Relaxed structures: AgScSe2

In AgScSe2, every Ag atom was replaced by Na, Cu or Au. Each began in the structure of AgScSe2, and the atoms and the lattice relaxed within its symmetry.

NaScSe2 (I41/amd), relaxed in PBE (Quantum ESPRESSO):
{"group": "I4_1/amd", "origin": 2, "cell": {"a": 5.621, "c": 11.621}, "sites": [["Na", "4b", 0, 0.25, 0.375], ["Sc", "4a", 0, 0.25, 0.875], ["Se", "8e", 0, 0.25, 0.1053]]}

CuScSe2 (I41/amd), unstable to distortion according to a learned potential, relaxed in PBE (Quantum ESPRESSO):
{"group": "I4_1/amd", "origin": 2, "cell": {"a": 5.376, "c": 11.021}, "sites": [["Cu", "4b", 0, 0.25, 0.375], ["Sc", "4a", 0, 0.25, 0.875], ["Se", "8e", 0, 0.25, 0.1229]]}

AuScSe2 (I41/amd), held on the lattice of AgScSe2, relaxed in PBE (Quantum ESPRESSO):
{"group": "I4_1/amd", "origin": 2, "cell": {"a": 5.487, "c": 12.073}, "sites": [["Au", "4b", 0, 0.25, 0.375], ["Sc", "4a", 0, 0.25, 0.875], ["Se", "8e", 0, 0.25, 0.1021]]}
